Computed properties of Mg5Zn4Al4 (I4/m)

The starting structure is a calculated one from the Alexandria database (agm005715711).

Method
Our DFT code relaxed the cell in r2SCAN, with our DFT code's soft PAW datasets, plane waves to 500 eV, Gaussian smearing of 0.1 eV. A copy was also relaxed with PBEsol (our DFT code) and the machine-learned potential PET-OMAD-S.

Computing times, on virtual CPUs of a shared AMD EPYC server
Method | k-points | One run
r2SCAN (our DFT code) | 9×9×9 | 1.9 min on 1 CPU
r2SCAN (VASP) | 9×9×9 | not given
PBEsol (our DFT code) | 9×9×9 | 78 s on 1 CPU
r2SCAN (our DFT code, second run) | 9×9×9 | 68 s on 1 CPU
HSE06 (our DFT code) | 9×9×9 | 91 s on 16 CPUs
PET-OMAD-S | n/a | under 1 s on 1 CPU
One run is the wall time to compute the 13-atom cell from scratch, at fixed geometry with those k-points, plus any analysis of its bands, orbitals and charges, which differs between methods.

The density of states is a broadened average over interpolated bands, and can be 20% or more from the value at the Fermi level itself.

Properties
Property | r2SCAN | PBEsol | PET-OMAD-S
Formation energy (eV/atom) | −0.031 | −0.032 | −0.038
Volume per atom (Å³) | 18.07 | 18.04 | 18.06
Bulk modulus (GPa) | n/a | 59 | 55
Density of states within 0.4 eV of E_F (states/eV per atom) | 0.35 | 0.37 | n/a
Highest phonon at Γ (cm⁻¹) | n/a | 289 | 285

It has no band gap in r2SCAN. It has none in HSE06 either.

Stability
At 0 K, PBEsol finds no imaginary vibration at the zone centre.

Structure
The crystal is tetragonal (I4/m). Its primitive cell in fractional coordinates:
a, b, c = 4.037, 7.891, 7.891 Å; α, β, γ = 86.25°, 104.82°, 104.82°
Mg 0 0 0
Mg 0.2985 0.6686 0.9285
Mg 0.7015 0.3314 0.0715
Mg 0.6299 0.9285 0.3314
Mg 0.3701 0.0715 0.6686
Al 0.1065 0.6868 0.5263
Al 0.8935 0.3132 0.4737
Al 0.4197 0.5263 0.3132
Al 0.5803 0.4737 0.6868
Zn 0.0608 0.306 0.8156
Zn 0.9392 0.694 0.1844
Zn 0.7548 0.8156 0.694
Zn 0.2452 0.1844 0.306